Computed properties of Ca4Ir4Ru3Au (P2/m)

This crystal was derived from CaIrNi (Imma) by replacing Ni by Au, then replacing 75% of the Au by Ru in an ordered pattern.

r2SCAN: meta-GGA DFT, gave the structure
PBEsol: plane-wave DFT, relaxed for itself
PET-OMat-S: machine-learned potential, relaxed for itself

Computing times, on virtual CPUs of a shared AMD EPYC server
Method | k-points | One run
r2SCAN | 6×6×4 | 2.8 min on 1 CPU
PBEsol | 6×6×4 | 1.8 min on 1 CPU
PET-OMat-S | n/a | under 1 s on 1 CPU
One run is the wall time to compute the 12-atom cell from scratch, at fixed geometry with those k-points, plus any analysis of its bands, orbitals and charges, which differs between methods.

The density of states is a broadened average over interpolated bands, and can be 20% or more from the value at the Fermi level itself.

Property | Method and value
Formation energy (eV/atom) | r2SCAN gives −0.306, PBEsol gives −0.224, PET-OMat-S gives −0.261
Volume per atom (Å³) | r2SCAN gives 18.03, PBEsol gives 17.69, PET-OMat-S gives 18.44
Bulk modulus (GPa) | r2SCAN gives 157, PBEsol gives 161, PET-OMat-S gives 137
Density of states within 0.4 eV of E_F (states/eV per atom) | r2SCAN gives 0.96, PBEsol gives 1.03
Shear modulus (GPa) | r2SCAN gives 48, PBEsol gives 51, PET-OMat-S gives 46
Debye temperature from elasticity (K) | r2SCAN gives 268, PBEsol gives 275, PET-OMat-S gives 261

It has no band gap in r2SCAN, and the states at the Fermi level are mainly Ru d and Ir d.

At 0 K, PBEsol finds it unstable, with imaginary vibration at the zone centre (down to 142i cm⁻¹).

data_Ca4Ir4Ru3Au
_symmetry_space_group_name_H-M 'P2/m'
_symmetry_Int_Tables_number 10
_cell_length_a 5.337
_cell_length_b 5.419
_cell_length_c 7.49
_cell_angle_alpha 90
_cell_angle_beta 92.93
_cell_angle_gamma 90
loop_
_atom_site_label
_atom_site_fract_x
_atom_site_fract_y
_atom_site_fract_z
Ca1 0.2503 0 0.6248
Ca2 0.7566 0.5 0.1222
Ru1 0.5 0.5 0.5
Ru2 0 0 0
Ru3 0.5 0 0
Au1 0 0.5 0.5
Ir1 0.264 0.2499 0.2465